Computed properties of LiInSeS (I212121)

This crystal was built from AgGaS2 (I-42d) by replacing Ag by Li, then replacing 50% of the S by Se in an ordered pattern, then replacing Ga by In.

How was it computed?
Structure relaxed by r2SCAN in our DFT code. Relaxed separately: the hybrid HSE06 (our DFT code), PBEsol (our DFT code) and the machine-learned potential SevenNet-l3i5.

Computing times, on virtual CPUs of a shared AMD EPYC server
Method | k-points | One run
r2SCAN (our DFT code) | 8×8×8 | 2.8 min on 1 CPU
PBEsol (our DFT code) | 8×8×8 | 1.8 min on 1 CPU
r2SCAN+rVV10 (VASP) | 8×8×8 | not given
DD-r2SCANH (our DFT code) | 5×5×5 | 66 s on 4 CPUs
HSE06 (our DFT code) | 8×8×8 | 92 s on 12 CPUs
SevenNet-l3i5 | n/a | under 1 s on 1 CPU
One run is the wall time to compute the 8-atom cell from scratch, at fixed geometry with those k-points, plus any analysis of its bands, orbitals and charges, which differs between methods. One run of DD-r2SCANH (our DFT code) leaves out the run for its permittivity.

The formation energy's elemental references include the S8 molecule.

Where are the atoms?
The crystal is orthorhombic (I212121). Its primitive cell in fractional coordinates:
a, b, c = 7.069, 7.069, 7.069 Å; α, β, γ = 130.61°, 131.7°, 71.57°
Se 0.6422 0.625 0.5172
Se 0.1078 0.125 0.4828
S 0.375 0.8707 0.9957
S 0.875 0.3793 0.0043
In 0.2484 0.7484 0.5
In 0.5016 0.5016 0
Li 0.7368 0.2368 0.5
Li 0.0132 0.0132 0

Li has 2 S at 2.45 and 2 Se at 2.55 Å; In has 2 S at 2.49 and 2 Se at 2.58 Å.

What is known of its stability?
At 0 K, r2SCAN finds no imaginary vibration at the zone centre.

What does the calculation predict?
Property | r2SCAN | HSE06 | PBEsol | SevenNet-l3i5
Band gap (eV) | 2.40 | 2.93 | 1.87 | n/a
Formation energy (eV/atom) | −1.098 | −1.041 | −0.896 | −0.914
Volume per atom (Å³) | 24.49 | 24.48 | 24.00 | 25.24
Bulk modulus (GPa) | n/a | n/a | 36 | 32
Harmonic-mean electron mass (m_e) | 0.279 | 0.271 | 0.239 | n/a
Harmonic-mean hole mass (m_e) | 0.54 | 0.53 | 0.60 | n/a
Shear modulus (GPa) | n/a | n/a | 15 | 15
Debye temperature from elasticity (K) | n/a | n/a | 223 | 227

In r2SCAN the gap is direct; the valence edge is mainly S p and Se p.